Trigonal Ga3AlS6 from first principles

Ga3AlS6 was modelled from Ga3AlO6 (R3; itself made from Ga2O3 by substitution) by replacing O by S.

Method
Structure relaxed by PBEsol in the program VASP. Also run on that structure: G0W0@PBE (VASP). Relaxed separately: the machine-learned potential MACE-MPA-0 and r2SCAN (VASP).

Computing times, on virtual CPUs of a shared server
Method | k-points | One run
PBEsol (VASP) | 5×5×5 | not given
r2SCAN (VASP) | 5×5×5 | not given
HSE06@PBE (GPAW) | 3×3×3 | 2.4 min on 2 CPUs
G0W0@PBE (VASP) | 2×2×2 | not given
MACE-MPA-0 | n/a | under 1 s on 1 CPU
One run is the wall time to compute the 10-atom cell from scratch, at fixed geometry with those k-points, plus any analysis of its bands, orbitals and charges, which differs between methods.

The G0W0@PBE k-mesh misses a band edge, which was reached by a step of 0.19 eV along the PBEsol bands. The formation energy's elemental references include the S8 molecule. In PBEsol, the valence edge lies off the points of symmetry and was only roughly located, which at times puts the hole mass 10% or more off.

Properties
Property | PBEsol | G0W0@PBE | MACE-MPA-0 | r2SCAN
Band gap (eV) | 1.09 | 2.03 | n/a | 1.60
Formation energy (eV/atom) | −0.700 | n/a | −0.607 | −0.781
Volume per atom (Å³) | 17.73 | n/a | 18.54 | 17.93
Bulk modulus (GPa) | 97 | n/a | 88 | n/a
Harmonic-mean electron mass (m_e) | 0.114 | n/a | n/a | 0.141
Harmonic-mean hole mass (m_e) | 0.57 | n/a | n/a | 0.60
Shear modulus (GPa) | 37 | n/a | 23 | n/a

In PBEsol the gap is indirect; the valence edge is mainly S p; the conduction edge is mainly Ga s and S s.

Stability
At 0 K, PBEsol finds no imaginary vibration at the zone centre.

Structure
The crystal is trigonal, R3 (No. 146, hexagonal axes), with a = 6.100 Å, c = 16.504 Å. Its sites are S 9b (0.6661, 0.0337, 0.0822), 9b (0.0075, 0.3080, 0.2494); Al 3a (0, 0, 0.6508); Ga 3a (0, 0, 0.8572), 3a (0, 0, 0.1453), 3a (0, 0, 0.3521). Al has 6 S at 2.38 to 2.44 Å; Ga has 6 S at 2.37 to 2.56 Å.